Relaxed structures: In4Ga3AlN8

In In4Ga3AlN8, every In atom was replaced by Sc, As or Y. Each began in the structure of In4Ga3AlN8, and the atoms and the lattice relaxed within its symmetry.

As4Ga3AlN8 (P-4), held on the lattice of In4Ga3AlN8, relaxed in PBE (VASP):
{"group": "P-4", "cell": {"a": 4.781, "c": 9.529}, "sites": [["Al", "1b", 0, 0, 0.5], ["As", "1a", 0, 0, 0], ["As", "1c", 0.5, 0.5, 0], ["As", "2g", 0, 0.5, 0.2822], ["Ga", "1d", 0.5, 0.5, 0.5], ["Ga", "2g", 0, 0.5, 0.731], ["N", "4h", 0.2361, 0.268, 0.1827], ["N", "4h", 0.2378, 0.7488, 0.3964]]}
